Computed properties of Si2VMo2N5 (R3m)

Si2VMo2N5 was built from Ti2VMo2N5 (R3m; itself made from TiN by substitution) by replacing Ti by Si.

Method
The DFT code relaxed the cell in PBEsol, with the DFT code's soft PAW datasets, plane waves to 420 eV, Gaussian smearing of 0.1 eV. A copy was also relaxed with the machine-learned potential SevenNet-l3i5.

Computing times, on virtual CPUs of a shared Intel Xeon (Granite Rapids) server
Method | k-points | One run
PBEsol | 13×13×13 | 2.2 min on 2 CPUs
r2SCAN | 13×13×13 | 3.3 min on 1 CPU
SevenNet-l3i5 | n/a | 1.1 s on 1 CPU
One run is the wall time to compute the 10-atom cell from scratch, at fixed geometry with those k-points, plus any analysis of its bands, orbitals and charges, which differs between methods.

A machine-learned potential finds that this structure, once disturbed, distorts and gains at least 16 meV per atom. The density of states is a broadened average over interpolated bands, and can be 20% or more from the value at the Fermi level itself.

Structure
Trigonal, R3m (No. 160, hexagonal axes), with a = 2.755 Å, c = 39.884 Å
N 3a (0, 0, 0.2925), 3a (0, 0, 0.9075), 3a (0, 0, 0.5027), 3a (0, 0, 0.0903), 3a (0, 0, 0.7054)
Si 3a (0, 0, 0.5990), 3a (0, 0, 0.3997)
V 3a (0, 0, 0.2019)
Mo 3a (0, 0, 0.9994), 3a (0, 0, 0.8016)

Properties
Method | Formation energy (eV/atom) | Volume per atom (Å³) | Density of states at E_F (states/eV per atom)
PBEsol | −0.599 | 8.74 | 0.44
SevenNet-l3i5 | −0.472 | 8.92 | n/a

It has no band gap in PBEsol, and the states at the Fermi level are mainly V d and Mo d.

Stability
At 0 K, SevenNet-l3i5 finds it unstable, with imaginary vibration at the zone centre (down to 121i cm⁻¹).